Crystal record: KRbTiF4Cl2 (Cm)

This crystal was modelled from Rb2TiF4Cl2 (C2/m) by replacing 50% of the Rb by K in an ordered pattern.

We optimised the atoms and lattice with plane-wave HSE06 in our DFT code, keeping the symmetry. For comparison we relaxed it with r2SCAN (our DFT code) and the machine-learned potential SevenNet-0+D3(BJ).

Computing times, on virtual CPUs of a shared AMD EPYC server
Method | k-points | One run
HSE06 (our DFT code) | 5×5×5 | 1.7 min on 2 CPUs
r2SCAN (our DFT code) | 5×5×5 | 60 s on 1 CPU
r2SCAN+D3(BJ)-ATM (our DFT code) | 5×5×5 | 41 s on 1 CPU
mBEEF (VASP) | 5×5×5 | not given
PBE0 (our DFT code) | 3×3×3 | 58 s on 1 CPU
HSE06+BSE (VASP) | 4×4×5 | not given
SevenNet-0+D3(BJ) | n/a | under 1 s on 1 CPU
One run is the wall time to compute the 9-atom cell from scratch, at fixed geometry with those k-points, plus any analysis of its bands, orbitals and charges, which differs between methods. Semilocal runs correct the energies, forces and stresses of PBE0 (our DFT code) for a coarse k-mesh, and a single run's time leaves them out. The time of a method with +BSE in its name includes its semilocal bands and screening, but not the run whose gap it borrows.

The crystal is monoclinic, Cm (No. 8), with a = 12.473 Å, b = 6.006 Å, c = 5.162 Å, β = 93.2°. Its sites are F 4b (0.4623, 0.277, 0.769), 4b (0.0428, 0.219, 0.236); Cl 2a (0.8207, 0, 0.147), 2a (0.1790, 0, 0.838); Ti 2a (0.0014, 0, 0.002); K 2a (0.6311, 0, 0.638); Rb 2a (0.3575, 0, 0.365). Rb has 4 F at 2.92 to 2.97 Å; K has 4 F at 2.80 to 2.84 Å; Ti has 2 Cl at 2.41 and 4 F at 1.84 Å.

At 0 K, HSE06 finds no imaginary vibration at the zone centre.

Property | Method and value
Band gap (eV) | HSE06 gives 4.94, r2SCAN gives 3.66
Formation energy (eV/atom) | HSE06 gives −2.910, r2SCAN gives −3.035, SevenNet-0+D3(BJ) gives −2.836
Volume per atom (Å³) | HSE06 gives 21.45, r2SCAN gives 20.27, SevenNet-0+D3(BJ) gives 20.11
Bulk modulus (GPa) | SevenNet-0+D3(BJ) gives 20

In HSE06 the gap is indirect. Local-orbital LDA in the program CP2K disagrees on the volume per atom, giving 18.18 Å³. Excitons were added by the Bethe-Salpeter equation (HSE06+BSE, in VASP), on PBEsol bands moved rigidly to the gap of HSE06. In tests, such excitons' binding energies lay up to 35% above those of published calculations. The ions are held still. In a polar crystal their screening weakens the real binding, at times severalfold if it is well under 1 eV. HSE06's gap is often 1 to 3 eV too narrow in a wide-gap crystal, and about 1 eV in a thin film, which puts the excitons too low by as much, and an index up to 15% too high. In HSE06+BSE, the lowest direct exciton's binding energy is 2.61 eV and the lowest bright exciton's energy is 2.81 eV. The binding energy counts from the smallest direct gap, and that exciton is dark or weak.